Monoclinic Ta2Nb4C3N3 from first principles

Ta2Nb4C3N3 was built from TaNb2N3 (Cm; itself made from NbN by substitution) by making a 2 + 2 superlattice of N and C (010) planes ({11-20} on the underlying hexagonal axes).

How was it computed?
We optimised the atoms and lattice with plane-wave PBE in VASP, keeping the symmetry. For comparison we relaxed it with the machine-learned potential MACE-MPA-0.

Computing times, on virtual CPUs of a shared server
Method | k-points | One run
PBE (VASP) | 5×5×4 | 3.3 min on 8 CPUs
r2SCAN (VASP) | 5×5×4 | 4.2 min on 16 CPUs
MACE-MPA-0 | n/a | under 1 s on 1 CPU
One run is the wall time to compute the 24-atom cell from scratch, at fixed geometry with those k-points, plus any analysis of its bands, orbitals and charges, which differs between methods.

The density of states is a broadened average over interpolated bands, and can be 20% or more from the value at the Fermi level itself. The formation energy's elemental references include diamond-cubic C.

What does the calculation predict?
Method | Formation energy (eV/atom) | Volume per atom (Å³) | Bulk modulus (GPa) | Density of states within 0.4 eV of E_F (states/eV per atom)
PBE | −0.721 | 11.24 | n/a | 0.52
MACE-MPA-0 | −0.624 | 11.34 | 323 | n/a

It has no band gap in PBE, and the states at the Fermi level are mainly Nb d and Ta d.

What is known of its stability?
At 0 K, MACE-MPA-0 finds no imaginary vibration at the zone centre.

Where are the atoms?
Monoclinic, Pc (No. 7), with a = 5.943 Å, b = 6.018 Å, c = 7.746 Å, β = 103.3°
C 2a (0.778, 0.628, 0.111), 2a (0.445, 0.372, 0.277), 2a (0.114, 0.628, 0.444)
N 2a (0.774, 0.123, 0.111), 2a (0.443, 0.123, 0.777), 2a (0.114, 0.123, 0.446)
Nb 2a (0.054, 0.375, 0.222), 2a (0.054, 0.125, 0.722), 2a (0.723, 0.625, 0.389), 2a (0.722, 0.126, 0.389)
Ta 2a (0.389, 0.624, 0.055), 2a (0.389, 0.125, 0.055)